Relaxed structures: Ti2Pt2SSe7

In Ti2Pt2SSe7, one Se atom in 21 (site 6 of 7) was replaced by Cl, Sb or Te. All runs used one cell of 36 atoms, in which the atoms and the lattice relaxed.

Ti2Pt2SSe7 (P3m1), relaxed in HSE06+D3(BJ):
{"group": "P3m1", "cell": {"a": 3.58, "c": 21.723}, "sites": [["Pt", "1c", "2/3", "1/3", 0.2484], ["Pt", "1c", "2/3", "1/3", 0.751], ["S", "1a", 0, 0, 0.0636], ["Se", "1a", 0, 0, 0.3101], ["Se", "1a", 0, 0, 0.5676], ["Se", "1a", 0, 0, 0.8129], ["Se", "1b", "1/3", "2/3", 0.1864], ["Se", "1b", "1/3", "2/3", 0.4314], ["Se", "1b", "1/3", "2/3", 0.6891], ["Se", "1b", "1/3", "2/3", 0.9351], ["Ti", "1c", "2/3", "1/3", 0.0049], ["Ti", "1c", "2/3", "1/3", 0.4995]]}

Cl substituting for Se (site 6 of 7) in Ti2Pt2SSe7 (P3m1), 1 in 21, relaxed in r2SCAN+D3(BJ):
{"group": "P31m", "cell": {"a": 6.264, "c": 22.98}, "sites": [["Cl", "1a", 0, 0, 0.5596], ["Pt", "3c", 0, 0.6664, 0.754], ["Pt", "3c", 0, 0.6666, 0.2481], ["S", "3c", 0, 0.3333, 0.9389], ["Se", "1a", 0, 0, 0.061], ["Se", "1a", 0, 0, 0.3071], ["Se", "1a", 0, 0, 0.8129], ["Se", "2b", "1/3", "2/3", 0.061], ["Se", "2b", "1/3", "2/3", 0.3073], ["Se", "2b", "1/3", "2/3", 0.5666], ["Se", "2b", "1/3", "2/3", 0.8131], ["Se", "3c", 0, 0.3267, 0.4358], ["Se", "3c", 0, 0.3328, 0.6948], ["Se", "3c", 0, 0.3333, 0.189], ["Ti", "3c", 0, 0.6421, 0.4995], ["Ti", "3c", 0, 0.6667, 0.9944]]}

Cl substituting for Se (site 6 of 7) in Ti2Pt2SSe7 (P3m1), 1 in 21, relaxed in rVV10:
{"group": "P31m", "cell": {"a": 6.389, "c": 22.757}, "sites": [["Cl", "1a", 0, 0, 0.5603], ["Pt", "3c", 0, 0.6662, 0.7549], ["Pt", "3c", 0, 0.6666, 0.2463], ["S", "3c", 0, 0.3334, 0.9389], ["Se", "1a", 0, 0, 0.0632], ["Se", "1a", 0, 0, 0.3073], ["Se", "1a", 0, 0, 0.8156], ["Se", "2b", "1/3", "2/3", 0.0632], ["Se", "2b", "1/3", "2/3", 0.3075], ["Se", "2b", "1/3", "2/3", 0.5682], ["Se", "2b", "1/3", "2/3", 0.8158], ["Se", "3c", 0, 0.326, 0.4343], ["Se", "3c", 0, 0.3327, 0.6938], ["Se", "3c", 0, 0.3333, 0.1856], ["Ti", "3c", 0, 0.6394, 0.4994], ["Ti", "3c", 0, 0.6666, 0.9948]]}

Cl substituting for Se (site 6 of 7) in Ti2Pt2SSe7 (P3m1), 1 in 21, relaxed in HSE06+D3(BJ):
{"group": "P31m", "cell": {"a": 6.185, "c": 21.947}, "sites": [["Cl", "1a", 0, 0, 0.5617], ["Pt", "3c", 0, 0.6663, 0.7538], ["Pt", "3c", 0, 0.6666, 0.248], ["S", "3c", 0, 0.3333, 0.9369], ["Se", "1a", 0, 0, 0.0644], ["Se", "1a", 0, 0, 0.3095], ["Se", "1a", 0, 0, 0.8151], ["Se", "2b", "1/3", "2/3", 0.0644], ["Se", "2b", "1/3", "2/3", 0.3097], ["Se", "2b", "1/3", "2/3", 0.569], ["Se", "2b", "1/3", "2/3", 0.8155], ["Se", "3c", 0, 0.3267, 0.4323], ["Se", "3c", 0, 0.3325, 0.6922], ["Se", "3c", 0, 0.3333, 0.1865], ["Ti", "3c", 0, 0.6443, 0.499], ["Ti", "3c", 0, 0.6667, 0.9952]]}

Sb substituting for Se (site 6 of 7) in Ti2Pt2SSe7 (P3m1), 1 in 21, relaxed in r2SCAN+D3(BJ):
{"group": "P31m", "cell": {"a": 6.294, "c": 22.457}, "sites": [["Pt", "3c", 0, 0.6667, 0.2503], ["Pt", "3c", 0, 0.668, 0.7491], ["S", "3c", 0, 0.333, 0.9367], ["Sb", "1a", 0, 0, 0.5807], ["Se", "1a", 0, 0, 0.061], ["Se", "1a", 0, 0, 0.3102], ["Se", "1a", 0, 0, 0.8104], ["Se", "2b", "1/3", "2/3", 0.061], ["Se", "2b", "1/3", "2/3", 0.3102], ["Se", "2b", "1/3", "2/3", 0.5684], ["Se", "2b", "1/3", "2/3", 0.8089], ["Se", "3c", 0, 0.3265, 0.4371], ["Se", "3c", 0, 0.3305, 0.6891], ["Se", "3c", 0, 0.3333, 0.1902], ["Ti", "3c", 0, 0.6589, 0.5011], ["Ti", "3c", 0, 0.6666, 0.9933]]}

Sb substituting for Se (site 6 of 7) in Ti2Pt2SSe7 (P3m1), 1 in 21, relaxed in rVV10:
{"group": "P31m", "cell": {"a": 6.415, "c": 22.493}, "sites": [["Pt", "3c", 0, "2/3", 0.248], ["Pt", "3c", 0, 0.6681, 0.7519], ["S", "3c", 0, 0.3329, 0.9377], ["Sb", "1a", 0, 0, 0.5794], ["Se", "1a", 0, 0, 0.063], ["Se", "1a", 0, 0, 0.3094], ["Se", "1a", 0, 0, 0.8145], ["Se", "2b", "1/3", "2/3", 0.0629], ["Se", "2b", "1/3", "2/3", 0.3095], ["Se", "2b", "1/3", "2/3", 0.5675], ["Se", "2b", "1/3", "2/3", 0.8129], ["Se", "3c", 0, 0.3265, 0.4345], ["Se", "3c", 0, 0.331, 0.6904], ["Se", "3c", 0, 0.3333, 0.1868], ["Ti", "3c", 0, 0.6578, 0.4992], ["Ti", "3c", 0, 0.6665, 0.994]]}

Sb substituting for Se (site 6 of 7) in Ti2Pt2SSe7 (P3m1), 1 in 21, relaxed in HSE06+D3(BJ):
{"group": "P31m", "cell": {"a": 6.214, "c": 21.556}, "sites": [["Pt", "3c", 0, 0.6666, 0.2502], ["Pt", "3c", 0, 0.6681, 0.7497], ["S", "3c", 0, 0.3329, 0.9352], ["Sb", "1a", 0, 0, 0.5811], ["Se", "1a", 0, 0, 0.0644], ["Se", "1a", 0, 0, 0.3123], ["Se", "1a", 0, 0, 0.8132], ["Se", "2b", "1/3", "2/3", 0.0643], ["Se", "2b", "1/3", "2/3", 0.3124], ["Se", "2b", "1/3", "2/3", 0.5698], ["Se", "2b", "1/3", "2/3", 0.8115], ["Se", "3c", 0, 0.327, 0.4331], ["Se", "3c", 0, 0.3312, 0.6874], ["Se", "3c", 0, "1/3", 0.188], ["Ti", "3c", 0, 0.6596, 0.5], ["Ti", "3c", 0, 0.6665, 0.9941]]}

Te substituting for Se (site 6 of 7) in Ti2Pt2SSe7 (P3m1), 1 in 21, relaxed in r2SCAN+D3(BJ):
{"group": "P31m", "cell": {"a": 6.286, "c": 22.893}, "sites": [["Pt", "3c", 0, 0.6666, 0.2475], ["Pt", "3c", 0, 0.6672, 0.7552], ["S", "3c", 0, 0.3333, 0.9396], ["Se", "1a", 0, 0, 0.0616], ["Se", "1a", 0, 0, 0.3064], ["Se", "1a", 0, 0, 0.8146], ["Se", "2b", "1/3", "2/3", 0.0616], ["Se", "2b", "1/3", "2/3", 0.3065], ["Se", "2b", "1/3", "2/3", 0.5627], ["Se", "2b", "1/3", "2/3", 0.814], ["Se", "3c", 0, 0.3281, 0.4328], ["Se", "3c", 0, 0.3333, 0.1886], ["Se", "3c", 0, 0.3351, 0.6963], ["Te", "1a", 0, 0, 0.5734], ["Ti", "3c", 0, 0.6583, 0.4965], ["Ti", "3c", 0, 0.6666, 0.9951]]}

Te substituting for Se (site 6 of 7) in Ti2Pt2SSe7 (P3m1), 1 in 21, relaxed in rVV10:
{"group": "P31m", "cell": {"a": 6.412, "c": 22.694}, "sites": [["Pt", "3c", 0, 0.6666, 0.247], ["Pt", "3c", 0, 0.6675, 0.7549], ["S", "3c", 0, 0.3332, 0.9392], ["Se", "1a", 0, 0, 0.0634], ["Se", "1a", 0, 0, 0.3077], ["Se", "1a", 0, 0, 0.8163], ["Se", "2b", "1/3", "2/3", 0.0634], ["Se", "2b", "1/3", "2/3", 0.3078], ["Se", "2b", "1/3", "2/3", 0.5645], ["Se", "2b", "1/3", "2/3", 0.8156], ["Se", "3c", 0, 0.3276, 0.4317], ["Se", "3c", 0, 0.3333, 0.1863], ["Se", "3c", 0, 0.3349, 0.6943], ["Te", "1a", 0, 0, 0.5747], ["Ti", "3c", 0, 0.6564, 0.4968], ["Ti", "3c", 0, 0.6666, 0.9951]]}

Te substituting for Se (site 6 of 7) in Ti2Pt2SSe7 (P3m1), 1 in 21, relaxed in HSE06+D3(BJ):
{"group": "P31m", "cell": {"a": 6.217, "c": 21.754}, "sites": [["Pt", "3c", 0, 0.6666, 0.2483], ["Pt", "3c", 0, 0.6677, 0.7535], ["S", "3c", 0, 0.3333, 0.9369], ["Se", "1a", 0, 0, 0.0649], ["Se", "1a", 0, 0, 0.3098], ["Se", "1a", 0, 0, 0.8159], ["Se", "2b", "1/3", "2/3", 0.0649], ["Se", "2b", "1/3", "2/3", 0.3099], ["Se", "2b", "1/3", "2/3", 0.5663], ["Se", "2b", "1/3", "2/3", 0.8148], ["Se", "3c", 0, 0.3281, 0.4303], ["Se", "3c", 0, 0.3333, 0.1868], ["Se", "3c", 0, 0.3357, 0.692], ["Te", "1a", 0, 0, 0.5764], ["Ti", "3c", 0, 0.6582, 0.4972], ["Ti", "3c", 0, 0.6666, 0.9954]]}
